Relaxed structures: Sn2GeS2Se4

The amount of Bi in a sheet of Sn2GeS2Se4 was varied, by putting it in place of one Sn atom in cells of 63, 27 and 18 atoms. In each cell the atoms and the in-plane lattice relaxed.

A sheet of Sn2GeS2Se4, relaxed in r2SCAN:
9
Lattice="3.7092 0 0 -1.8546 9.638 0 0 0 16.2008" pbc="T T F"
S 1.855 2.123 6.646
Se 0 5.412 6.586
Se 1.855 8.471 6.551
Sn 0 3.192 8.093
Ge 1.855 6.412 8.1
Sn 0 9.632 8.108
S 0 1.063 9.555
Se 0 7.412 9.615
Se 1.855 4.353 9.65

A sheet of Sn2GeS2Se4, relaxed in PBEsol:
9
Lattice="3.6799 0 0 -1.8399 9.5575 0 0 0 16.2008" pbc="T T F"
Se 1.84 8.391 6.543
S 1.84 2.102 6.631
Se 0 5.377 6.572
Sn 0 3.168 8.087
Ge 1.84 6.359 8.1
Sn 0 9.549 8.114
S 0 1.058 9.57
Se 0 7.34 9.628
Se 1.84 4.326 9.658

A sheet of Sn2GeS2Se4, relaxed in HISS:
9
Lattice="3.6782 0 0 -1.8391 9.5574 0 0 0 16.2008" pbc="T T F"
Se 0 5.367 6.614
Se 1.839 8.393 6.586
S 1.839 2.098 6.676
Sn 0 3.167 8.086
Ge 1.839 6.358 8.1
Sn 0 9.55 8.114
S 0 1.061 9.525
Se 1.839 4.324 9.615
Se 0 7.35 9.587

A sheet of Sn2GeS2Se4, relaxed in HSE06:
9
Lattice="3.6984 0 0 -1.8492 9.6024 0 0 0 16.2008" pbc="T T F"
Se 0 5.395 6.596
Se 1.849 8.433 6.565
S 1.849 2.111 6.656
Sn 0 3.182 8.089
Ge 1.849 6.388 8.1
Sn 0 9.595 8.112
S 0 1.063 9.544
Se 1.849 4.344 9.636
Se 0 7.382 9.604

Bi substituting for Sn in a sheet of Sn2GeS2Se4, 7.14% Bi, spin-polarized, relaxed in r2SCAN:
63
Lattice="13.0062 9.6718 0 -13.0062 9.6718 0 0 0 16.2008" pbc="T T F"
Se 0 5.575 6.537
Se 0 18.154 6.541
S -1.979 2.05 6.586
S 1.979 2.05 6.586
Se -3.721 5.439 6.586
Se 3.721 5.439 6.586
Se -9.274 8.474 6.554
Se -5.573 8.498 6.562
Se -1.865 8.519 6.564
Se 1.865 8.519 6.564
Se 5.573 8.498 6.562
Se 9.274 8.474 6.554
S -7.411 11.79 6.647
S 7.411 11.79 6.647
Se -5.576 15.097 6.588
Se -1.86 15.092 6.582
Se 1.86 15.092 6.582
Se 5.576 15.097 6.588
S -3.713 11.8 6.653
S 0 11.796 6.655
S 3.713 11.8 6.653
Sn -3.741 3.194 8.077
Bi 0 3.228 8.064
Sn 3.741 3.194 8.077
Ge -5.579 6.436 8.103
Ge 5.579 6.436 8.103
Ge -1.879 6.47 8.108
Ge 1.879 6.47 8.108
Sn -11.133 9.637 8.095
Sn 11.133 9.637 8.095
Sn -7.43 9.661 8.118
Sn -3.723 9.68 8.123
Sn 0 9.676 8.125
Sn 3.723 9.68 8.123
Sn 7.43 9.661 8.118
Sn -5.569 12.875 8.094
Sn -1.857 12.877 8.094
Sn 1.857 12.877 8.094
Sn 5.569 12.875 8.094
Ge -3.721 16.095 8.101
Ge 0 16.099 8.091
Ge 3.721 16.095 8.101
S 0 0.958 9.567
Se -5.578 4.369 9.645
Se 5.578 4.369 9.645
Se -7.429 7.435 9.621
Se 7.429 7.435 9.621
Se -3.724 7.455 9.624
Se 0 7.453 9.623
Se 3.724 7.455 9.624
S -9.288 10.736 9.552
S -5.576 10.747 9.562
S 5.576 10.747 9.562
S 9.288 10.736 9.552
S -1.859 10.751 9.564
S 1.859 10.751 9.564
Se -3.715 14.04 9.649
Se 0 14.044 9.646
Se 3.715 14.04 9.649
Se -1.864 17.097 9.609
Se 1.864 17.097 9.609
Se -1.947 4.436 9.675
Se 1.947 4.436 9.675

Bi substituting for Sn in a sheet of Sn2GeS2Se4, 7.14% Bi, spin-polarized, relaxed in PBEsol:
63
Lattice="12.8925 9.5976 0 -12.8925 9.5976 0 0 0 16.2008" pbc="T T F"
Se 0 5.56 6.519
Se -9.194 8.4 6.55
Se 9.194 8.4 6.55
Se 0 18.002 6.54
S -1.962 2.017 6.57
S 1.962 2.017 6.57
Se -3.687 5.407 6.568
Se 3.687 5.407 6.568
Se -5.522 8.42 6.557
Se -1.848 8.446 6.556
Se 1.848 8.446 6.556
Se 5.522 8.42 6.557
S -7.348 11.689 6.63
S -3.681 11.703 6.64
S 0 11.7 6.642
S 3.681 11.703 6.64
S 7.348 11.689 6.63
Se -5.529 14.994 6.575
Se -1.845 14.986 6.572
Se 1.845 14.986 6.572
Se 5.529 14.994 6.575
Bi 0 3.208 8.04
Sn -3.705 3.171 8.063
Sn 3.705 3.171 8.063
Ge -5.527 6.385 8.105
Ge -1.86 6.42 8.104
Ge 1.86 6.42 8.104
Ge 5.527 6.385 8.105
Sn -11.038 9.559 8.109
Sn -7.366 9.583 8.126
Sn -3.691 9.603 8.132
Sn 0 9.6 8.133
Sn 3.691 9.603 8.132
Sn 7.366 9.583 8.126
Sn 11.038 9.559 8.109
Sn -5.523 12.779 8.086
Sn -1.842 12.781 8.088
Sn 1.842 12.781 8.088
Sn 5.523 12.779 8.086
Ge -3.69 15.971 8.104
Ge 0 15.975 8.097
Ge 3.69 15.971 8.104
S 0 0.967 9.578
Se -7.363 7.37 9.638
Se -3.689 7.384 9.638
Se 0 7.387 9.635
Se 3.689 7.384 9.638
Se 7.363 7.37 9.638
S -9.208 10.664 9.566
S -5.528 10.671 9.577
S -1.843 10.677 9.58
S 1.843 10.677 9.58
S 5.528 10.671 9.577
S 9.208 10.664 9.566
Se -1.847 16.956 9.629
Se 1.847 16.956 9.629
Se -5.523 4.345 9.651
Se 5.523 4.345 9.651
Se -1.929 4.413 9.672
Se 1.929 4.413 9.672
Se -3.685 13.942 9.658
Se 0 13.945 9.656
Se 3.685 13.942 9.658

Bi substituting for Sn in a sheet of Sn2GeS2Se4, 7.14% Bi, spin-polarized, relaxed in HISS:
63
Lattice="12.9074 9.5844 0 -12.9074 9.5844 0 0 0 16.2008" pbc="T T F"
S -1.973 2.036 6.616
S 1.973 2.036 6.616
Se -3.696 5.395 6.621
Se 3.696 5.395 6.621
Se 0 5.529 6.568
Se -9.203 8.397 6.583
Se -5.531 8.421 6.593
Se -1.852 8.437 6.597
Se 1.852 8.437 6.597
Se 5.531 8.421 6.593
Se 9.203 8.397 6.583
Se -5.533 14.964 6.618
Se -1.842 14.96 6.612
Se 1.842 14.96 6.612
Se 5.533 14.964 6.618
Se 0 17.991 6.57
S -7.347 11.688 6.679
S -3.682 11.697 6.685
S 0 11.69 6.687
S 3.682 11.697 6.685
S 7.347 11.688 6.679
Sn -3.716 3.165 8.075
Bi 0 3.204 8.058
Sn 3.716 3.165 8.075
Ge -5.54 6.377 8.102
Ge -1.869 6.411 8.112
Ge 1.869 6.411 8.112
Ge 5.54 6.377 8.102
Sn -11.048 9.553 8.094
Sn -7.372 9.573 8.119
Sn -3.695 9.591 8.126
Sn 0 9.586 8.129
Sn 3.695 9.591 8.126
Sn 7.372 9.573 8.119
Sn 11.048 9.553 8.094
Sn -5.523 12.759 8.094
Sn -1.841 12.761 8.094
Sn 1.841 12.761 8.094
Sn 5.523 12.759 8.094
Ge -3.69 15.95 8.098
Ge 0 15.955 8.088
Ge 3.69 15.95 8.098
S 0 0.954 9.533
S -9.214 10.637 9.52
S -5.534 10.647 9.533
S 5.534 10.647 9.533
S 9.214 10.637 9.52
S -1.844 10.651 9.534
S 1.844 10.651 9.534
Se -5.54 4.331 9.615
Se 5.54 4.331 9.615
Se -1.932 4.389 9.644
Se 1.932 4.389 9.644
Se -7.372 7.362 9.588
Se -3.698 7.382 9.595
Se 0 7.376 9.592
Se 3.698 7.382 9.595
Se 7.372 7.362 9.588
Se -3.685 13.916 9.619
Se 0 13.921 9.616
Se 3.685 13.916 9.619
Se -1.848 16.94 9.575
Se 1.848 16.94 9.575

Bi substituting for Sn in a sheet of Sn2GeS2Se4, 7.14% Bi, spin-polarized, relaxed in HSE06:
63
Lattice="12.9626 9.6328 0 -12.9626 9.6328 0 0 0 16.2008" pbc="T T F"
S -1.974 2.048 6.6
S 1.974 2.048 6.6
Se -3.711 5.422 6.6
Se 3.711 5.422 6.6
Se 0 5.557 6.552
Se -9.243 8.441 6.563
Se 9.243 8.441 6.563
Se -5.555 8.463 6.572
Se -1.859 8.481 6.573
Se 1.859 8.481 6.573
Se 5.555 8.463 6.572
Se -5.557 15.041 6.599
Se -1.851 15.037 6.594
Se 1.851 15.037 6.594
Se 5.557 15.041 6.599
Se 0 18.081 6.551
S -7.381 11.747 6.658
S 7.381 11.747 6.658
S -3.699 11.757 6.664
S 0 11.752 6.665
S 3.699 11.757 6.664
Sn -3.731 3.182 8.078
Bi 0 3.218 8.066
Sn 3.731 3.182 8.078
Ge -5.562 6.409 8.102
Ge -1.874 6.443 8.108
Ge 1.874 6.443 8.108
Ge 5.562 6.409 8.102
Sn -11.096 9.6 8.096
Sn -7.404 9.621 8.118
Sn -3.71 9.639 8.122
Sn 0 9.635 8.124
Sn 3.71 9.639 8.122
Sn 7.404 9.621 8.118
Sn 11.096 9.6 8.096
Sn -5.548 12.824 8.095
Sn -1.849 12.826 8.095
Sn 1.849 12.826 8.095
Sn 5.548 12.824 8.095
Ge -3.707 16.031 8.1
Ge 0 16.035 8.09
Ge 3.707 16.031 8.1
S -9.255 10.69 9.541
S 9.255 10.69 9.541
S 0 0.953 9.557
Se -5.563 4.353 9.636
Se 5.563 4.353 9.636
Se -7.403 7.399 9.607
Se -3.712 7.418 9.612
Se 0 7.415 9.61
Se 3.712 7.418 9.612
Se 7.403 7.399 9.607
S -5.557 10.699 9.552
S -1.851 10.704 9.552
S 1.851 10.704 9.552
S 5.557 10.699 9.552
Se -3.702 13.985 9.64
Se 0 13.99 9.637
Se 3.702 13.985 9.64
Se -1.857 17.024 9.596
Se 1.857 17.024 9.596
Se -1.942 4.415 9.666
Se 1.942 4.415 9.666

Bi substituting for Sn in a sheet of Sn2GeS2Se4, 16.7% Bi, relaxed in r2SCAN:
27
Lattice="5.5623 -9.7484 0 5.5623 9.7484 0 0 0 16.2008" pbc="T T F"
Se 5.562 -4.116 6.545
Se 3.71 -1.179 6.57
Se 7.415 -1.179 6.57
S 1.983 2.033 6.583
S 9.142 2.033 6.583
Se 3.702 5.477 6.579
Se 7.423 5.477 6.579
Se 5.562 8.539 6.552
S 5.562 2.131 6.654
Bi 5.562 -6.498 8.041
Ge 3.695 -3.242 8.109
Ge 7.429 -3.242 8.109
Sn 1.858 -0.015 8.132
Sn 9.266 -0.015 8.132
Sn 3.713 3.215 8.066
Sn 7.411 3.215 8.066
Ge 5.562 6.481 8.088
Sn 5.562 0.001 8.153
S 5.562 -8.784 9.589
Se 1.849 -2.254 9.619
Se 9.275 -2.254 9.619
Se 5.562 -2.236 9.635
S 3.706 1.086 9.574
S 7.418 1.086 9.574
Se 5.562 4.398 9.631
Se 3.617 -5.26 9.68
Se 7.508 -5.26 9.68

Bi substituting for Sn in a sheet of Sn2GeS2Se4, 16.7% Bi, relaxed in PBEsol:
27
Lattice="5.4946 -9.6927 0 5.4946 9.6927 0 0 0 16.2008" pbc="T T F"
Se 5.495 -4.063 6.522
Se 3.657 -1.177 6.565
Se 7.333 -1.177 6.565
S 1.96 1.987 6.564
S 9.029 1.987 6.564
S 5.495 2.109 6.63
Se 3.657 5.458 6.567
Se 7.332 5.458 6.567
Se 5.495 8.464 6.563
Bi 5.495 -6.458 7.998
Sn 3.663 3.196 8.044
Sn 7.326 3.196 8.044
Ge 3.651 -3.221 8.106
Ge 7.338 -3.221 8.106
Ge 5.495 6.438 8.104
Sn 1.833 -0.017 8.164
Sn 5.495 0.002 8.162
Sn 9.156 -0.017 8.164
S 5.495 -8.701 9.609
Se 1.831 -2.253 9.645
Se 9.158 -2.253 9.645
Se 5.495 -2.229 9.645
S 3.666 1.096 9.591
S 7.323 1.096 9.591
Se 5.495 4.375 9.637
Se 3.575 -5.216 9.674
Se 7.414 -5.216 9.674

Bi substituting for Sn in a sheet of Sn2GeS2Se4, 16.7% Bi, relaxed in HSE06:
27
Lattice="5.5725 -9.6816 0 5.5725 9.6816 0 0 0 16.2008" pbc="T T F"
Se 5.572 -4.115 6.564
Se 3.722 -1.18 6.574
Se 7.423 -1.18 6.574
S 1.965 2.055 6.612
S 9.18 2.055 6.612
Se 3.712 5.443 6.599
Se 7.433 5.443 6.599
Se 5.572 8.495 6.563
S 5.572 2.12 6.661
Bi 5.572 -6.445 8.082
Ge 3.7 -3.217 8.11
Ge 7.445 -3.217 8.11
Sn 1.863 -0.021 8.109
Sn 5.572 -0.006 8.13
Sn 9.281 -0.021 8.109
Sn 3.728 3.197 8.079
Sn 7.417 3.197 8.079
Ge 5.572 6.436 8.092
S 3.712 1.067 9.548
S 7.433 1.067 9.548
S 5.572 -8.719 9.568
Se 1.848 -2.241 9.606
Se 5.572 -2.232 9.614
Se 9.297 -2.241 9.606
Se 5.572 4.368 9.622
Se 3.627 -5.236 9.669
Se 7.518 -5.236 9.669

Bi substituting for Sn in a sheet of Sn2GeS2Se4, 25% Bi, spin-polarized, relaxed in r2SCAN:
18
Lattice="1.8825 9.7339 0 -7.4781 -0.0099 0 0 0 16.2008" pbc="T T F"
Se 0.021 5.608 6.545
S -5.505 2.063 6.6
S -1.967 2.06 6.601
Se -3.734 5.461 6.59
Se -5.593 8.546 6.562
Se -1.862 8.533 6.567
Sn -3.735 3.2 8.07
Bi 0.003 3.25 8.077
Ge -5.584 6.494 8.102
Ge -1.875 6.488 8.104
Sn -3.718 9.716 8.124
Sn 0.003 9.701 8.123
S -0.011 0.962 9.588
S -3.734 1.072 9.557
Se -3.726 7.492 9.621
Se 0.012 7.475 9.622
Se -5.508 4.441 9.676
Se -1.965 4.444 9.677

Bi substituting for Sn in a sheet of Sn2GeS2Se4, 25% Bi, spin-polarized, relaxed in PBEsol:
18
Lattice="1.8746 9.6739 0 -7.3888 -0.021 0 0 0 16.2008" pbc="T T F"
Se 0.042 5.609 6.531
S -5.428 2.004 6.574
S -1.952 2.009 6.573
Se -3.679 5.435 6.575
Se -5.512 8.464 6.564
Se -1.831 8.459 6.568
Sn -3.687 3.173 8.041
Bi 0.005 3.229 8.031
Ge -5.503 6.441 8.116
Ge -1.839 6.441 8.112
Sn 0.016 9.638 8.144
Sn -3.662 9.651 8.154
S -0.02 0.978 9.604
S -3.688 1.079 9.577
Se -3.667 7.431 9.649
Se 0.026 7.421 9.646
Se -5.433 4.418 9.675
Se -1.942 4.43 9.675
